Relaxed structures from a DFT study of Ga on Y's site in YOF (R-3m)

They can include metastable forms and reference structures, such as a clean host or a free molecule. Learned potentials proposed many of the starting structures, and made any amorphous part.

A periodic cell (F22GaO22Y21), relaxed in r2SCAN:
66
Lattice="7.5924 -6.5752 0 -7.5924 -2.1917 6.2998 -1.8981 -7.6711 -6.2998" pbc="T T T"
F 0.036 -8.821 -5.642
Y 3.78 -13.152 -4.634
Y -1.891 -9.882 -4.625
Y 1.901 -9.861 -4.553
O -1.899 -7.654 -4.237
O 1.957 -14.194 -3.955
O 3.786 -11.045 -3.975
O 1.868 -7.635 -3.992
O -0.032 -10.931 -3.944
O -5.72 -9.863 -2.336
O 1.938 -9.867 -2.329
O 5.684 -9.849 -2.324
O -1.887 -9.561 -2.266
Ga -1.892 -7.671 -2.279
O 0.03 -13.146 -2.25
O -3.535 -6.732 -2.243
O -0.244 -6.747 -2.248
Y 3.846 -10.994 -1.717
Y -3.806 -10.911 -1.729
Y 0.026 -10.903 -1.705
Y -5.629 -7.692 -1.709
Y 1.868 -7.705 -1.717
Y 5.681 -7.666 -1.747
Y -0.054 -4.43 -1.702
F 1.991 -12.057 -0.766
F -1.916 -11.918 -0.797
F 1.814 -5.527 -0.791
F -5.666 -12.025 -0.707
F -7.565 -8.786 -0.676
F 3.763 -8.819 -0.698
F -0.035 -2.207 -0.683
F -3.999 -8.911 -0.561
F -1.9 -5.248 -0.568
F 0.24 -8.91 -0.539
F -1.872 -14.138 0.616
F 5.63 -7.699 0.65
F -0.002 -11.123 0.697
F -5.74 -7.594 0.691
F 1.987 -7.584 0.735
F 0.085 -4.372 0.714
F 3.72 -4.372 0.666
F -3.788 -11.05 0.772
F -1.902 -7.653 0.752
F -3.839 -4.367 0.77
Y -1.896 -12.066 1.748
Y -7.565 -8.759 1.668
Y -3.768 -8.752 1.727
Y 3.784 -8.765 1.734
Y -0.032 -8.729 1.726
Y -1.908 -5.503 1.734
Y -5.714 -5.477 1.772
Y 1.911 -5.466 1.796
O -1.884 -9.87 2.281
O 1.852 -9.846 2.284
O -3.823 -6.576 2.315
O 0.019 -6.551 2.307
O -1.847 -3.268 2.319
O -7.598 -6.653 2.37
O -3.798 -8.783 4.027
O -0.022 -8.739 4.036
O -5.723 -5.467 4.027
O -1.913 -5.474 4.018
Y -5.716 -3.28 4.548
Y -3.817 -6.571 4.559
Y -0.002 -6.54 4.559
F -1.915 -7.647 5.643

A periodic cell (F22GaO22Y21, charge -2), relaxed in r2SCAN:
66
Lattice="7.5924 -6.5752 0 -7.5924 -2.1917 6.2998 -1.8981 -7.6711 -6.2998" pbc="T T T"
F 0.033 -8.785 -5.642
Y 1.934 -9.861 -4.573
Y 3.807 -13.154 -4.535
Y -1.889 -9.862 -4.547
O -1.887 -7.675 -4.109
O 0.059 -10.946 -4.019
O 3.832 -10.946 -4.025
O 1.928 -7.692 -4.043
O -1.897 -10.04 -2.353
O 0.012 -13.14 -2.277
O -5.729 -9.88 -2.325
O 1.936 -9.862 -2.324
O 5.69 -9.826 -2.307
O -3.959 -6.478 -2.337
O 0.183 -6.469 -2.342
Y -3.794 -10.94 -1.751
Ga -1.893 -7.692 -1.816
Y 3.808 -10.965 -1.736
Y 0.012 -10.933 -1.738
Y -5.68 -7.666 -1.732
Y 1.894 -7.669 -1.743
Y 5.685 -7.661 -1.737
Y -0.021 -4.386 -1.722
F -5.688 -12.06 -0.697
F -1.894 -12.084 -0.671
F -7.596 -8.769 -0.69
F 3.794 -8.76 -0.681
F -0.021 -2.168 -0.682
F 1.852 -12.024 -0.633
F -4.006 -8.871 -0.599
F 0.2 -8.871 -0.603
F 1.951 -5.441 -0.637
F -1.897 -5.237 -0.577
F -1.887 -14.232 0.671
F -3.765 -10.996 0.678
F -0.044 -10.972 0.716
F 5.66 -7.669 0.671
F -5.742 -7.621 0.726
F 1.916 -7.625 0.703
F -3.88 -4.364 0.714
F 0.067 -4.353 0.725
F 3.84 -4.377 0.692
F -1.911 -7.643 0.921
Y -1.901 -12.042 1.729
Y 3.772 -8.765 1.724
Y -3.793 -8.745 1.714
Y -0.031 -8.735 1.712
Y -5.733 -5.46 1.748
Y -1.907 -5.477 1.721
Y -7.587 -8.76 1.765
Y 1.922 -5.462 1.75
O -1.912 -9.862 2.299
O 1.851 -9.845 2.294
O 3.787 -6.597 2.284
O -7.625 -6.543 2.298
O -3.842 -6.54 2.312
O 0.03 -6.539 2.307
O -1.937 -3.282 2.257
O -3.796 -8.75 4.009
O -0.017 -8.745 4.009
O -5.713 -5.454 4.028
O -1.901 -5.477 4.005
Y -3.81 -6.563 4.564
Y 0.005 -6.551 4.569
Y -5.713 -3.268 4.564
F -1.9 -7.655 5.605

A periodic cell (F22GaO22Y21, charge -1, atomic moments summing to 0.8 μB), relaxed in r2SCAN:
66
Lattice="7.5924 -6.5752 0 -7.5924 -2.1917 6.2998 -1.8981 -7.6711 -6.2998" pbc="T T T"
F 0.016 -8.794 -5.637
Y 3.791 -13.155 -4.585
Y -1.891 -9.883 -4.586
Y 1.917 -9.86 -4.567
O -1.893 -7.669 -4.117
O 3.802 -10.997 -4.009
O 0.017 -10.945 -3.992
O 1.9 -7.664 -4.023
O 0.023 -13.141 -2.268
O -5.717 -9.872 -2.331
O 1.933 -9.867 -2.325
O 5.685 -9.851 -2.317
O -1.893 -9.803 -2.32
O -3.735 -6.614 -2.304
O -0.044 -6.621 -2.309
Ga -1.891 -7.679 -2.08
Y 3.826 -10.994 -1.731
Y -3.789 -10.922 -1.745
Y 0.01 -10.913 -1.726
Y -5.646 -7.68 -1.726
Y 1.871 -7.689 -1.736
Y 5.682 -7.672 -1.746
Y -0.039 -4.424 -1.719
F -5.682 -12.041 -0.701
F -1.907 -12.014 -0.731
F 1.931 -12.042 -0.706
F -7.575 -8.78 -0.69
F 3.786 -8.79 -0.69
F 1.876 -5.489 -0.71
F -0.027 -2.194 -0.69
F -3.986 -8.888 -0.586
F 0.196 -8.881 -0.579
F -1.897 -5.266 -0.58
F -1.877 -14.206 0.648
F -3.775 -11.024 0.722
F -0.02 -11.042 0.703
F 5.663 -7.68 0.666
F -5.737 -7.612 0.704
F 1.948 -7.617 0.717
F -3.852 -4.372 0.738
F 0.066 -4.368 0.718
F 3.778 -4.378 0.672
F -1.905 -7.654 0.86
Y -1.899 -12.063 1.738
Y -7.572 -8.76 1.716
Y -3.775 -8.752 1.717
Y 3.781 -8.77 1.727
Y -0.029 -8.739 1.715
Y -1.909 -5.497 1.724
Y -5.721 -5.471 1.757
Y 1.914 -5.47 1.766
O -1.897 -9.878 2.291
O 1.859 -9.851 2.289
O -7.606 -6.599 2.325
O -3.833 -6.563 2.311
O 0.026 -6.55 2.306
O 3.819 -6.563 2.305
O -1.892 -3.282 2.283
O -3.799 -8.768 4.014
O -0.019 -8.749 4.019
O -5.719 -5.47 4.025
O -1.904 -5.479 4.009
Y -3.81 -6.569 4.559
Y 0.005 -6.553 4.56
Y -5.712 -3.279 4.551
F -1.905 -7.659 5.623

A periodic cell (F22GaO22Y21, charge +1, atomic moments summing to 0.8 μB), relaxed in r2SCAN:
66
Lattice="7.5924 -6.5752 0 -7.5924 -2.1917 6.2998 -1.8981 -7.6711 -6.2998" pbc="T T T"
F -0.092 -8.74 -5.55
Y 3.731 -13.125 -4.684
Y -1.91 -9.864 -4.548
Y 1.882 -9.858 -4.545
O -2.002 -7.599 -4.071
O 3.777 -11.048 -3.97
O 1.856 -7.636 -3.987
O 1.953 -14.18 -3.939
O -0.029 -10.933 -3.941
O 5.69 -9.799 -2.366
O -0.013 -13.171 -2.276
O 1.946 -9.863 -2.312
O -3.36 -6.823 -2.264
O -1.857 -9.596 -2.202
O -0.211 -6.75 -2.191
Ga -1.758 -7.754 -1.773
Y 5.693 -7.647 -1.772
Y -3.821 -10.923 -1.703
Y 0.043 -10.94 -1.708
Y 3.865 -10.923 -1.736
Y -5.709 -7.743 -1.709
Y 1.89 -7.695 -1.709
Y -0.037 -4.393 -1.696
F 2.084 -12.145 -0.859
F -1.917 -11.951 -0.767
F 1.82 -5.509 -0.765
F -5.728 -11.989 -0.656
F -7.561 -8.791 -0.671
F 3.796 -8.799 -0.695
F -0.017 -2.219 -0.69
F -4.058 -8.912 -0.573
F 0.241 -8.918 -0.564
F -1.903 -5.164 -0.579
F -1.877 -7.665 0.222
F -1.878 -14.187 0.627
F 0.052 -11.152 0.664
F 5.674 -7.678 0.653
F -5.771 -7.601 0.719
F 1.989 -7.593 0.739
F 3.713 -4.37 0.652
F 0.074 -4.345 0.745
F -3.798 -11.053 0.77
F -3.859 -4.353 0.757
Y -1.887 -12.06 1.716
Y -3.817 -8.779 1.71
Y 3.788 -8.76 1.734
Y -7.599 -8.745 1.748
Y 0.013 -8.75 1.708
Y -1.906 -5.444 1.718
Y -5.69 -5.494 1.761
Y 1.885 -5.463 1.77
O -1.879 -9.808 2.208
O 1.853 -9.855 2.284
O -3.749 -6.611 2.25
O -0.05 -6.578 2.255
O -1.858 -3.26 2.336
O -7.604 -6.638 2.383
O -3.8 -8.78 4.008
O -0.015 -8.74 4.022
O -5.687 -5.483 3.994
O -1.931 -5.454 4.022
O -3.839 -2.215 3.954
Y -3.812 -6.579 4.538
Y -0.024 -6.551 4.545
Y -5.727 -3.292 4.554
F -1.923 -7.645 5.621

A periodic cell (F22GaO22Y21, charge +3, atomic moments summing to 0.9 μB), relaxed in r2SCAN:
66
Lattice="7.5924 -6.5752 0 -7.5924 -2.1917 6.2998 -1.8981 -7.6711 -6.2998" pbc="T T T"
F -0.211 -8.668 -5.409
Y 3.574 -13.015 -4.828
Y -1.91 -9.978 -4.585
Y 1.85 -9.81 -4.532
O -0.031 -10.985 -3.969
O 1.887 -7.595 -4.007
O 1.969 -14.146 -3.884
O 3.74 -11.038 -3.918
O -2.178 -7.509 -3.897
O -2.814 -7.142 -2.748
O -0.067 -13.192 -2.265
O 1.899 -9.798 -2.276
O 5.698 -9.773 -2.344
O -1.778 -9.638 -2.222
O -0.173 -6.805 -2.215
Y 5.709 -7.619 -1.773
Y 0.066 -11.011 -1.722
Y -3.839 -10.911 -1.677
Y 3.836 -10.738 -1.669
Y -5.861 -7.803 -1.656
Y 1.953 -7.636 -1.71
Y -0.08 -4.401 -1.695
Ga -1.384 -7.993 -1.492
F 2.283 -12.263 -1.096
F -1.93 -11.978 -0.72
F -3.941 -8.721 -0.71
F 3.836 -8.689 -0.66
F 1.802 -5.506 -0.736
F -2.026 -5.351 -0.717
F -0.016 -2.228 -0.654
F -5.796 -11.972 -0.606
F 0.156 -8.874 -0.556
F -7.619 -8.812 -0.627
F -1.849 -7.683 0.328
F 0.135 -11.185 0.6
F 3.666 -4.349 0.624
F -1.936 -14.275 0.697
F -3.818 -11.002 0.738
F -5.79 -7.578 0.692
F 5.751 -7.593 0.72
F -0.023 -4.391 0.712
F -3.88 -4.306 0.714
F 1.978 -7.616 0.756
Y -1.891 -12.055 1.718
Y -3.779 -8.762 1.675
Y -7.523 -8.704 1.73
Y -1.944 -5.444 1.708
Y 0.042 -8.751 1.776
Y 3.793 -8.747 1.778
Y -5.692 -5.473 1.787
Y 1.843 -5.498 1.76
O -1.855 -9.826 2.199
O -3.775 -6.589 2.229
O 1.871 -9.858 2.326
O -0.083 -6.571 2.273
O -1.871 -3.247 2.344
O -7.625 -6.637 2.386
O -3.787 -8.753 3.967
O -0.012 -8.732 4.042
O -5.735 -5.498 4.001
O -1.971 -5.413 4.015
O -3.854 -2.232 3.995
Y -3.843 -6.552 4.51
Y -0.084 -6.535 4.556
Y -5.749 -3.315 4.585
F -1.973 -7.616 5.554

A periodic cell (F44GaO44Y43), relaxed in r2SCAN:
132
Lattice="-1.8981 -1.0959 12.5995 -11.3886 2.1917 -6.2998 3.7962 -10.9587 -6.2998" pbc="T T T"
O -7.591 -8.769 -10.549
Ga -7.592 -8.769 -8.604
O -5.948 -7.826 -8.587
O -7.59 -4.387 -8.647
Y -3.845 -8.804 -8.027
Y -5.749 -5.519 -8.028
F -3.888 -6.627 -7.086
F -1.928 -9.885 -7.01
F -9.456 -3.314 -7.001
F -7.592 -6.37 -6.897
F -0.012 -8.781 -5.653
F -1.938 -5.503 -5.659
F -9.441 1.068 -5.666
F -7.59 -8.768 -5.575
F -3.738 -8.714 -5.598
F -9.556 -5.466 -5.593
F -5.629 -5.469 -5.598
F -7.612 -2.174 -5.608
Y 1.887 -9.862 -4.664
Y -1.898 -9.866 -4.565
Y -5.716 -9.843 -4.608
Y -7.589 -6.604 -4.605
Y -3.787 -6.575 -4.567
Y 0.005 -6.591 -4.568
Y -9.489 -3.291 -4.563
Y -5.689 -3.299 -4.578
Y -7.591 -0.006 -4.587
O -5.678 -7.665 -4.017
O -1.871 -7.672 -4.005
O 1.892 -7.724 -4.009
O -7.595 -4.389 -4.031
O -3.778 -4.375 -4.005
O -9.537 -1.077 -3.994
O -5.684 -1.101 -4.033
O -7.575 -0.014 -2.35
O 2.155 -10.012 -2.291
O -5.687 -9.859 -2.303
O -1.879 -9.885 -2.298
O -7.585 -6.578 -2.299
O -3.774 -6.58 -2.305
O 0.035 -6.596 -2.289
O -9.479 -3.261 -2.295
O -5.694 -3.296 -2.312
O -1.88 -3.288 -2.305
O -3.79 0 -2.311
O -11.382 0.294 -2.283
Y -9.489 -7.662 -1.771
Y -5.679 -7.668 -1.762
Y -7.592 -4.383 -1.759
Y 0.009 -4.413 -1.757
Y -5.685 -1.105 -1.763
Y -1.889 -1.097 -1.779
Y -1.872 -7.687 -1.746
Y 1.958 -7.708 -1.728
Y -3.785 -4.384 -1.749
Y -9.482 -1.036 -1.727
F 0.088 -8.823 -0.784
F -7.591 -8.771 -0.706
F -3.779 -8.77 -0.696
F -9.497 -5.459 -0.722
F -5.675 -5.472 -0.693
F -1.89 -5.487 -0.696
F -7.57 -2.17 -0.699
F -3.81 -2.207 -0.721
F 0.01 -2.193 -0.708
F -9.289 0.981 -0.594
F -9.486 -7.625 0.631
F -1.939 -1.125 0.63
F -0.045 -10.905 0.7
F -5.688 -7.672 0.656
F -1.856 -7.689 0.657
F -7.597 -4.411 0.676
F -3.767 -4.37 0.695
F 0.011 -4.393 0.652
F -9.509 -1.176 0.688
F -5.658 -1.091 0.694
Y -7.575 -8.765 1.638
Y 0.007 -2.21 1.641
Y -3.803 -8.772 1.73
Y -0.005 -8.763 1.732
Y -9.484 -5.489 1.711
Y -5.694 -5.487 1.729
Y -1.894 -5.475 1.737
Y -11.387 -2.201 1.726
Y -7.597 -2.193 1.716
Y -3.795 -2.193 1.713
O -1.922 -9.857 2.287
O 1.888 -9.855 2.28
O -5.731 -9.834 2.304
O -7.58 -6.631 2.302
O -3.791 -6.584 2.27
O -0.012 -6.553 2.298
O -9.485 -3.307 2.281
O -5.696 -3.303 2.263
O -1.844 -3.27 2.305
O -11.38 -0.017 2.274
O -7.596 0.001 2.263
O -3.749 0.028 2.306
O -3.82 -8.774 4.006
O -0.013 -8.758 3.992
O -5.713 -5.491 4.001
O -1.918 -5.46 4.005
O -11.391 -2.207 3.988
O -7.583 -2.197 3.987
O -3.814 -2.205 3.951
Y -1.92 -9.858 4.541
Y -3.807 -6.577 4.549
Y -0.005 -6.554 4.549
Y -9.486 -3.295 4.542
Y -5.703 -3.302 4.544
Y -11.375 -0.005 4.527
Y -7.585 -0.001 4.539
Y -1.903 -3.23 4.57
Y -3.744 -0.039 4.571
F -0.006 -4.292 5.51
F 0.003 -10.96 5.588
F -1.9 -7.666 5.603
F -7.626 -4.406 5.593
F -3.791 -4.361 5.595
F -9.471 -1.115 5.576
F -5.673 -1.106 5.598
F -2.087 -1.208 5.697
F 0.007 -6.558 6.961
F -1.872 -3.355 7
F -5.706 -3.303 6.96
F -7.614 0.003 6.978
Y -3.79 -4.383 8.017
Y -5.689 -1.094 8.012
Y -1.867 -1.08 7.989
O -1.909 -5.516 8.576
O -3.792 -2.192 8.555
O -1.888 -1.096 10.29

A periodic cell (F44GaO44Y43, charge +2), relaxed in r2SCAN:
132
Lattice="-1.8981 -1.0959 12.5995 -11.3886 2.1917 -6.2998 3.7962 -10.9587 -6.2998" pbc="T T T"
O -7.695 -8.705 -10.322
O -7.552 -4.313 -8.627
O -5.791 -7.863 -8.515
Y -3.721 -8.803 -8.014
Y -5.725 -5.51 -8.011
Ga -7.146 -9.02 -7.909
F -1.872 -9.881 -6.982
F -3.832 -6.619 -7.039
F -7.68 -6.43 -7.002
F -9.462 -3.232 -6.994
F -7.532 -8.793 -6.017
F -3.738 -8.76 -5.59
F -0.007 -8.762 -5.641
F -5.671 -5.495 -5.627
F -1.902 -5.509 -5.638
F -9.59 -5.43 -5.621
F -7.589 -2.171 -5.603
F -9.609 1.17 -5.516
Y 1.817 -9.81 -4.755
Y -5.657 -9.879 -4.562
Y -7.574 -6.56 -4.624
Y -3.792 -6.584 -4.589
Y -5.684 -3.291 -4.572
Y -1.895 -9.862 -4.531
Y 0.001 -6.562 -4.548
Y -9.482 -3.291 -4.541
Y -7.582 -0.011 -4.549
O -5.721 -7.696 -4.054
O -1.866 -7.673 -4.003
O -7.59 -4.399 -4.036
O -3.784 -4.397 -4.019
O -9.511 -1.099 -3.978
O -5.689 -1.101 -4.005
O 1.887 -7.749 -3.928
O 2.919 -10.447 -2.812
O -5.69 -9.864 -2.294
O -7.572 -6.576 -2.314
O -3.799 -6.601 -2.329
O 0.003 -6.53 -2.254
O -9.454 -3.298 -2.278
O -5.686 -3.303 -2.301
O -1.9 -3.281 -2.306
O -7.553 -0.028 -2.299
O -3.779 -0.008 -2.299
O -1.921 -9.871 -2.241
O -11.271 0.183 -2.2
Y -9.445 -7.673 -1.771
Y -5.691 -7.675 -1.756
Y -1.905 -7.654 -1.759
Y -1.89 -1.104 -1.765
Y 1.962 -7.475 -1.694
Y -7.569 -4.407 -1.738
Y -3.792 -4.396 -1.745
Y -0.013 -4.343 -1.746
Y -9.419 -1.131 -1.702
Y -5.659 -1.118 -1.73
F 0.493 -9.045 -1.11
F -7.584 -8.772 -0.677
F -3.804 -8.739 -0.665
F -9.479 -5.493 -0.687
F -5.66 -5.492 -0.681
F -1.931 -5.476 -0.674
F -7.544 -2.203 -0.655
F -3.783 -2.205 -0.688
F 0.006 -2.181 -0.666
F -9.325 1.018 -0.629
F -1.702 -7.777 0.564
F -0.076 -10.886 0.685
F -9.489 -7.683 0.673
F -5.712 -7.667 0.695
F -7.586 -4.44 0.703
F -3.766 -4.356 0.724
F 0.008 -4.375 0.687
F -9.479 -1.122 0.699
F -5.624 -1.076 0.739
F -1.901 -1.089 0.681
Y -3.772 -8.776 1.72
Y -7.531 -8.742 1.731
Y -9.468 -5.478 1.729
Y -5.672 -5.496 1.737
Y -1.87 -5.469 1.75
Y -11.379 -2.18 1.723
Y -7.581 -2.2 1.742
Y -3.786 -2.209 1.737
Y 0.01 -2.243 1.737
Y 0.033 -8.774 1.768
O 1.966 -9.886 2.224
O -11.388 0.058 2.25
O -1.899 -9.851 2.299
O -5.684 -9.845 2.307
O -7.585 -6.637 2.341
O -3.739 -6.599 2.254
O -0.004 -6.561 2.325
O -9.483 -3.28 2.279
O -5.704 -3.312 2.283
O -1.831 -3.264 2.342
O -7.577 -0.005 2.301
O -3.724 0.056 2.387
O -3.776 -8.766 4.008
O 0.044 -8.78 3.985
O -5.687 -5.522 4.003
O -1.897 -5.455 4.027
O -3.83 -2.268 3.975
O -11.392 -2.154 3.98
O -7.596 -2.181 4.024
Y -1.893 -9.858 4.534
Y -11.403 0.026 4.535
Y -3.773 -6.582 4.56
Y 0.011 -6.571 4.575
Y -5.721 -3.35 4.561
Y -1.893 -3.254 4.6
Y -9.478 -3.234 4.557
Y -3.922 -0.151 4.615
Y -7.617 0.008 4.585
F 0.003 -10.953 5.582
F -1.859 -7.678 5.607
F -7.6 -4.415 5.609
F -3.79 -4.382 5.618
F 0.023 -4.356 5.574
F -5.702 -1.144 5.613
F -2.063 -1.089 5.601
F -9.552 -1.052 5.655
F 0.017 -6.601 7.015
F -5.706 -3.303 6.981
F -1.874 -3.291 6.968
F -7.589 -0.007 6.987
Y -3.803 -4.389 8.012
Y -5.702 -1.099 8.043
Y -1.911 -1.101 7.976
O -1.901 -5.477 8.576
O -3.788 -2.186 8.553
O -1.906 -1.092 10.284

A periodic cell (F44GaO44Y43, charge -2), relaxed in r2SCAN:
132
Lattice="-1.8981 -1.0959 12.5995 -11.3886 2.1917 -6.2998 3.7962 -10.9587 -6.2998" pbc="T T T"
O -7.589 -8.772 -10.403
O -5.513 -7.577 -8.645
O -7.586 -4.364 -8.604
Ga -7.59 -8.783 -8.128
Y -3.811 -8.776 -8.021
Y -5.704 -5.502 -8.019
F -1.89 -9.876 -6.962
F -9.474 -3.291 -6.951
F -3.754 -6.554 -6.921
F -7.586 -6.336 -6.867
F -0.003 -8.767 -5.591
F -3.747 -8.728 -5.56
F -9.547 -5.469 -5.554
F -5.63 -5.465 -5.558
F -1.871 -5.468 -5.572
F -7.563 -2.208 -5.61
F -9.453 1.076 -5.618
F -7.591 -8.768 -5.332
Y -5.706 -9.853 -4.568
Y -7.591 -6.596 -4.563
Y -5.68 -3.303 -4.552
Y -7.573 -0.013 -4.567
Y -1.895 -9.866 -4.542
Y 1.899 -9.871 -4.524
Y -3.773 -6.573 -4.532
Y 0.018 -6.583 -4.527
Y -9.488 -3.29 -4.544
O -5.653 -7.651 -3.967
O -1.873 -7.671 -3.965
O 1.913 -7.648 -4.011
O -7.587 -4.385 -3.997
O -3.77 -4.375 -3.97
O -9.448 -1.108 -4.027
O -5.663 -1.113 -4.006
O -5.688 -9.864 -2.272
O -1.899 -9.871 -2.268
O 1.727 -9.776 -2.337
O -7.592 -6.581 -2.273
O -9.489 -3.289 -2.279
O -5.691 -3.298 -2.279
O -1.884 -3.288 -2.258
O -11.388 -0.19 -2.346
O -7.555 -0.019 -2.319
O -3.79 -0.004 -2.272
O -3.774 -6.573 -2.249
O 0.014 -6.579 -2.248
Y -9.496 -7.669 -1.711
Y -5.688 -7.673 -1.72
Y -1.877 -7.683 -1.702
Y 1.92 -7.698 -1.711
Y -7.596 -4.385 -1.731
Y -3.787 -4.386 -1.712
Y 0.015 -4.392 -1.698
Y -9.492 -1.076 -1.728
Y -5.695 -1.1 -1.732
Y -1.886 -1.093 -1.711
F -7.583 -8.766 -0.678
F -3.793 -8.773 -0.665
F -9.493 -5.466 -0.687
F -5.701 -5.485 -0.678
F -1.889 -5.478 -0.654
F -7.589 -2.191 -0.684
F -3.805 -2.206 -0.686
F 0.009 -2.195 -0.673
F -0.038 -8.756 -0.618
F -9.272 0.976 -0.583
F -0.042 -10.925 0.744
F -5.687 -7.671 0.701
F -1.921 -7.663 0.723
F -9.491 -7.645 0.682
F -7.597 -4.37 0.673
F -3.816 -4.404 0.687
F 0.003 -4.392 0.709
F -9.502 -1.143 0.728
F -5.713 -1.109 0.682
F -1.925 -1.117 0.679
Y -9.489 -5.478 1.741
Y -7.601 -2.191 1.74
Y -3.811 -2.202 1.737
Y -7.589 -8.774 1.769
Y -3.804 -8.773 1.762
Y -0.014 -8.759 1.769
Y -5.709 -5.489 1.752
Y -1.911 -5.474 1.766
Y -11.384 -2.202 1.762
Y 0.004 -2.196 1.768
O -5.661 -9.897 2.274
O -1.916 -9.861 2.329
O 1.86 -9.844 2.335
O -3.807 -6.577 2.317
O -0.019 -6.561 2.326
O -7.602 -6.546 2.276
O -9.483 -3.289 2.309
O -5.716 -3.304 2.289
O -1.937 -3.299 2.275
O -11.384 -0.04 2.334
O -7.589 -0.003 2.304
O -3.826 -0.034 2.277
O -3.796 -8.767 4.036
O -0.019 -8.756 4.048
O -5.696 -5.481 4.025
O -1.915 -5.479 4.036
O -11.377 -2.208 4.048
O -7.583 -2.195 4.018
O -3.825 -2.216 3.985
Y -1.905 -9.864 4.594
Y -3.809 -6.578 4.591
Y -0.008 -6.557 4.589
Y -9.479 -3.304 4.578
Y -5.69 -3.296 4.571
Y -1.893 -3.27 4.578
Y -11.382 -0.005 4.588
Y -7.586 -0.005 4.573
Y -3.777 -0.013 4.581
F -0.004 -10.96 5.624
F -1.907 -7.67 5.646
F -7.582 -4.385 5.633
F -3.803 -4.387 5.643
F -9.463 -1.105 5.615
F -5.688 -1.117 5.632
F 0.001 -4.417 5.663
F -2.112 -1.224 5.726
F -0.004 -6.577 7.003
F -5.678 -3.299 7.003
F -1.882 -3.346 7.042
F -7.56 -0.01 6.984
Y -1.878 -1.086 8.039
Y -3.775 -4.383 8.064
Y -5.678 -1.096 8.052
O -1.889 -5.497 8.641
O -3.789 -2.195 8.616
O -1.89 -1.095 10.332

A periodic cell (F44GaO44Y43, charge -1, atomic moments summing to 0.8 μB), relaxed in r2SCAN:
132
Lattice="-1.8981 -1.0959 12.5995 -11.3886 2.1917 -6.2998 3.7962 -10.9587 -6.2998" pbc="T T T"
O -7.588 -8.774 -10.374
O -5.744 -7.712 -8.606
O -7.586 -4.383 -8.607
Ga -7.589 -8.779 -8.376
Y -3.84 -8.787 -8.012
Y -5.726 -5.526 -8.01
F -1.908 -9.877 -6.969
F -3.817 -6.593 -6.979
F -9.469 -3.309 -6.962
F -7.586 -6.378 -6.879
F -0.006 -8.773 -5.601
F -3.753 -8.735 -5.564
F -9.539 -5.474 -5.56
F -5.638 -5.473 -5.564
F -1.901 -5.486 -5.597
F -7.584 -2.199 -5.595
F -9.47 1.08 -5.613
F -7.59 -8.77 -5.415
Y -5.712 -9.852 -4.571
Y 1.891 -9.869 -4.57
Y -7.588 -6.607 -4.567
Y -7.582 -0.012 -4.561
Y -1.897 -9.87 -4.54
Y -3.778 -6.577 -4.536
Y 0.01 -6.588 -4.534
Y -9.484 -3.297 -4.538
Y -5.684 -3.302 -4.549
O -5.659 -7.658 -3.973
O -1.875 -7.675 -3.971
O 1.903 -7.685 -3.997
O -7.588 -4.389 -3.993
O -3.777 -4.381 -3.973
O -9.487 -1.099 -3.998
O -5.678 -1.109 -4.001
O -5.685 -9.868 -2.273
O -1.882 -9.877 -2.269
O 1.954 -9.907 -2.304
O -7.588 -6.581 -2.272
O -3.772 -6.577 -2.26
O 0.024 -6.596 -2.257
O -9.489 -3.281 -2.27
O -5.689 -3.297 -2.276
O -1.881 -3.294 -2.267
O -7.569 -0.016 -2.313
O -3.792 -0.005 -2.276
O -11.385 0.055 -2.306
Y -9.491 -7.672 -1.723
Y -5.684 -7.675 -1.722
Y -1.875 -7.687 -1.706
Y 1.941 -7.72 -1.707
Y -7.593 -4.385 -1.726
Y -3.784 -4.387 -1.71
Y 0.014 -4.407 -1.708
Y -9.496 -1.055 -1.715
Y -5.69 -1.103 -1.726
Y -1.888 -1.1 -1.726
F -7.584 -8.772 -0.676
F -3.785 -8.775 -0.666
F 0.028 -8.793 -0.678
F -9.493 -5.473 -0.68
F -5.687 -5.483 -0.67
F -1.885 -5.487 -0.658
F -7.589 -2.185 -0.674
F -3.795 -2.202 -0.679
F 0.011 -2.203 -0.676
F -9.305 0.985 -0.585
F -0.036 -10.928 0.737
F -9.488 -7.664 0.685
F -5.685 -7.674 0.699
F -1.89 -7.679 0.707
F -7.593 -4.392 0.693
F -3.792 -4.392 0.706
F 0.009 -4.397 0.703
F -9.501 -1.148 0.73
F -5.69 -1.104 0.7
F -1.906 -1.111 0.682
Y -7.578 -8.771 1.727
Y -9.486 -5.489 1.742
Y -7.595 -2.195 1.745
Y -3.8 -2.2 1.741
Y 0.006 -2.211 1.73
Y -3.801 -8.774 1.761
Y -0.01 -8.765 1.765
Y -5.698 -5.489 1.755
Y -1.901 -5.48 1.766
Y -11.384 -2.208 1.758
O -5.693 -9.87 2.302
O -1.916 -9.863 2.325
O 1.869 -9.85 2.327
O -7.589 -6.588 2.302
O -3.796 -6.582 2.313
O -0.011 -6.566 2.326
O -9.482 -3.302 2.311
O -5.702 -3.305 2.297
O -1.893 -3.291 2.302
O -11.382 -0.039 2.324
O -7.589 -0.006 2.305
O -3.79 -0.008 2.303
O -3.812 -8.771 4.035
O -0.016 -8.76 4.038
O -5.704 -5.493 4.027
O -1.909 -5.47 4.036
O -11.38 -2.214 4.034
O -7.586 -2.201 4.021
O -3.813 -2.212 3.988
Y -1.914 -9.864 4.586
Y -3.805 -6.578 4.588
Y -0.006 -6.561 4.587
Y -9.481 -3.306 4.582
Y -5.695 -3.302 4.577
Y -1.887 -3.246 4.587
Y -11.379 -0.008 4.577
Y -7.58 -0.006 4.576
Y -3.748 -0.024 4.588
F -0.004 -10.962 5.621
F -1.907 -7.671 5.64
F -7.597 -4.403 5.63
F -3.797 -4.38 5.634
F 0.002 -4.36 5.615
F -9.474 -1.109 5.62
F -5.68 -1.113 5.63
F -2.08 -1.21 5.719
F 0.001 -6.575 6.999
F -5.689 -3.302 6.999
F -1.881 -3.347 7.035
F -7.584 -0.007 6.999
Y -5.684 -1.101 8.048
Y -1.87 -1.086 8.03
Y -3.782 -4.388 8.057
O -1.896 -5.507 8.626
O -3.79 -2.198 8.605
O -1.89 -1.1 10.327
